Relaxed structures: Ba2PtAuAs2

Films of Ba2PtAuAs2 with (11-20) faces were cut to different thicknesses. Each has the bulk's composition, and bare surfaces. The in-plane lattice was held at the bulk's, and all atoms relaxed.

The (11-20) surface of Ba2PtAuAs2 (P-6m2), 4.4 Å film, relaxed in PBEsol (GPAW):
12
Lattice="9.3729 0 0 0 7.6187 0 0 0 15.1994" pbc="T T F"
As 0 2.34 6.147
As 4.686 3.33 6.264
Ba 2.314 6.019 6.511
Ba 7.059 6.019 6.511
Au 4.686 0.955 6.902
Pt 0 0.383 7.53
Pt 0 4.192 7.669
Au 4.686 4.764 8.298
Ba 2.314 2.21 8.688
Ba 7.059 2.21 8.688
As 4.686 7.14 8.936
As 0 6.15 9.052

The (11-20) surface of Ba2PtAuAs2 (P-6m2), 6.6 Å film, relaxed in PBEsol (GPAW):
18
Lattice="9.3729 0 0 0 7.6187 0 0 0 17.3988" pbc="T T F"
As 4.686 3.941 6.292
As 0 1.25 6.546
Ba 2.328 6.268 6.471
Ba 7.045 6.268 6.471
Au 4.686 1.516 6.842
Pt 0 3.681 6.891
Pt 0 0.105 8.699
Ba 2.295 2.558 8.699
Ba 7.078 2.558 8.699
Au 4.686 4.828 8.699
As 0 5.289 8.699
As 4.686 7.382 8.699
Pt 0 3.681 10.508
Au 4.686 1.516 10.556
As 0 1.25 10.852
Ba 2.328 6.268 10.928
Ba 7.045 6.268 10.928
As 4.686 3.941 11.107

The (11-20) surface of Ba2PtAuAs2 (P-6m2), 8.8 Å film, relaxed in PBEsol (GPAW):
24
Lattice="9.3729 0 0 0 7.6187 0 0 0 19.5981" pbc="T T F"
As 4.686 3.98 6.302
As 0 1.281 6.467
Ba 2.284 6.261 6.501
Ba 7.089 6.261 6.501
Au 4.686 1.544 6.729
Pt 0 3.666 6.959
Pt 0 0.083 8.582
As 4.686 7.488 8.622
Ba 2.346 2.528 8.684
Ba 7.027 2.528 8.684
Au 4.686 4.917 8.687
As 0 5.176 8.839
As 0 1.367 10.759
Au 4.686 1.108 10.911
Ba 2.346 6.337 10.914
Ba 7.027 6.337 10.914
As 4.686 3.678 10.977
Pt 0 3.892 11.016
Pt 0 7.475 12.639
Au 4.686 5.353 12.869
Ba 2.284 2.452 13.097
Ba 7.089 2.452 13.097
As 0 5.091 13.131
As 4.686 0.17 13.296
